Crystal record: LiV2ZnO6 (R3)

The starting structure is that of MgZnTi2O6 (R3), with Ti replaced by V, and Mg replaced by Li.

Method
VASP relaxed the atoms and the lattice in PBE+U, with PBE PAW potentials (Li_sv, O, V_pv, Zn), a 520 eV cutoff, Gaussian smearing of 0.05 eV, U = 3.25 eV on V d and 6×6×6 k-points along the computed cell's own vectors. r2SCAN was run once at that geometry, with no U, from the same starting spins. The spins are collinear and spin–orbit coupling is left out, so no moment has an orbital part. An atom's moment is the part within a sphere round it, so the atoms' moments needn't add up to the cell's. In a test, such moments on V to Ni lay typically 0.2 to 0.4 μB from measured ordered moments. In a test, a search of spin orders like the one below ended with antiparallel spins for three in four known antiferromagnets, and with parallel ones for seven in eight ferromagnets.

Computing times, on virtual CPUs of a shared server
Method | k-points | Work | Runs | Total CPU time
PBE+U (VASP) | 6×6×6 | 1 cell of 10 atoms, relaxed | 7 | 1.7 h
r2SCAN (VASP) | 6×6×6 | 1 cell of 10 atoms, fixed geometry | 1 | 14 min
A total includes any relaxation, mostly from another method's geometry, and further runs for band edges, spin states, other properties or references, whose cells and meshes can differ.

The PBE+U formation energy is against the pure elements, each relaxed by the same method but with no U on V. It includes the fitted corrections of Wang et al. (2021) that the Materials Project uses: −0.687 eV for each O and −1.700 eV for each V. In a test on known compounds, such values lay typically 0.05 eV per atom from measured enthalpies, and over 0.18 in one case of ten. It doesn't show whether the crystal is stable against other compounds.

Structure
The crystal is trigonal (R3). Its 10-atom cell in extended XYZ format, in Å:
10
Lattice="2.5179 1.4537 4.6853 -2.5179 1.4537 4.6853 0 -2.9074 4.6853" pbc="T T T"
Li 0 0 9.072
O -0.846 1.626 5.927
O -0.985 -1.546 5.927
O 1.831 -0.08 5.927
O 0.919 -1.625 8.091
O 0.948 1.609 8.091
O -1.867 0.017 8.091
V 0 0 11.985
V 0 0 2.081
Zn 0 0 5.086

Spin moments in μB, in the same order of atoms:
PBE+U: 0.00 −0.01 −0.01 −0.01 −0.01 −0.01 −0.01 0.06 0.97 0.00
r2SCAN: 0.00 −0.04 −0.04 −0.04 −0.04 −0.04 −0.04 0.34 0.85 0.00

Results
Property | Method and value
Net spin moment of the 10-atom cell | PBE+U gives 1.00 μB, r2SCAN gives 1.00 μB
Formation energy | PBE+U gives −2.274 eV/atom
Volume | PBE+U gives 10.29 Å³ per atom

In PBE+U the state given has parallel spins, and a gap at the computed k-points. Its spins started with sizes of 3 μB on V. The crystal was first relaxed from a start with parallel spins, and two other patterns of signs were then tried at that geometry. The first state is the one given. The nearest other had antiparallel spins that cancel, and lay within 1 meV per atom of V of it, above or below. So small a difference leaves the true order open. The relaxation kept the symmetry of the atoms and their starting spins. Any distortions of under 0.02 Å were then averaged out.